Relaxed structures: Sr2ZrTiO6

In Sr2ZrTiO6, every Sr atom was replaced by Mg, Ca or Pb. Each began in the structure of Sr2ZrTiO6, and the atoms and the lattice relaxed within its symmetry.

Ca2ZrTiO6 (I4/m), held on the lattice of Sr2ZrTiO6, relaxed in PBE (VASP):
{"group": "I4/m", "cell": {"a": 5.688, "c": 8.162}, "sites": [["Ca", "4d", 0, 0.5, 0.25], ["O", "4e", 0, 0, 0.2428], ["O", "8h", 0.1801, 0.3055, 0], ["Ti", "2a", 0, 0, 0], ["Zr", "2b", 0, 0, 0.5]]}
